Computed properties of VWS3Se (R3m)

This crystal was modelled from NbWS3Se (R3m; itself made from WS2 by substitution) by replacing Nb by V.

VASP relaxed the cell in rev-vdW-DF2, with PBE PAW potentials (S, V_sv, Se, W_sv), a 500 eV cutoff, Gaussian smearing of 0.1 eV. That geometry also served for r2SCAN+D3(BJ) (VASP) and rMS-RPBEl (VASP).

Computing times, on virtual CPUs of a shared Intel Xeon server
Method | k-points | One run
rev-vdW-DF2 (VASP) | 14×14×14 | not given
r2SCAN+D3(BJ) (VASP) | 14×14×14 | not given
rMS-RPBEl (VASP) | 14×14×14 | not given
PBEsol+DMFT (w2dynamics) | 12×12×12 | 8 min on 8 CPUs
One run is the wall time to compute the 6-atom cell from scratch, at fixed geometry with those k-points, plus any analysis of its bands, orbitals and charges, which differs between methods. DMFT's k-points and times are for primitive cells, which can have fewer atoms, and one run covers its bands and all the iterations of its loop.

The formation energy's elemental references include the S8 molecule. rMS-RPBEl is a regularised meta-GGA “made simple”, meant for molecules on metals. The density of states is a broadened average over interpolated bands, and can be 20% or more from the value at the Fermi level itself. The spins were started parallel, and another order may lie lower.

Property | rev-vdW-DF2 | r2SCAN+D3(BJ) | rMS-RPBEl
Formation energy (eV/atom) | −0.923 | n/a | n/a
Spin moment per atom (μB) | 0.13 | 0.16 | 0.16
Volume per atom (Å³) | 18.12 | n/a | n/a
Density of states at E_F (states/eV per atom) | 0.29 | 0.13 | 0.13

It has no band gap in rev-vdW-DF2, and the states at the Fermi level are mainly V d. Dynamical mean-field theory (PBEsol+DMFT in w2dynamics; U = 4.9 eV and J = 0.64 eV on V d; a static U of 3 eV on S p and 3 eV on Se p) describes the paramagnet at 600 K. Such results depend on U and J, and some true Mott insulators stay metals. The paramagnet is a metal whose quasiparticles are damped, so its mass enhancement is rough. It has a mass enhancement of 1.5 and no large unscreened d moment.

The crystal is trigonal (R3m). Its primitive cell in fractional coordinates:
a, b, c = 3.201, 3.201, 12.394 Å; α, β, γ = 97.42°, 97.42°, 60°
S 0.3758 0.3758 0.1275
S 0.7885 0.7885 0.3655
S 0.8737 0.8737 0.621
Se 0.2917 0.2917 0.8752
V 0.0039 0.0039 0.0116
W 0.4977 0.4977 0.4932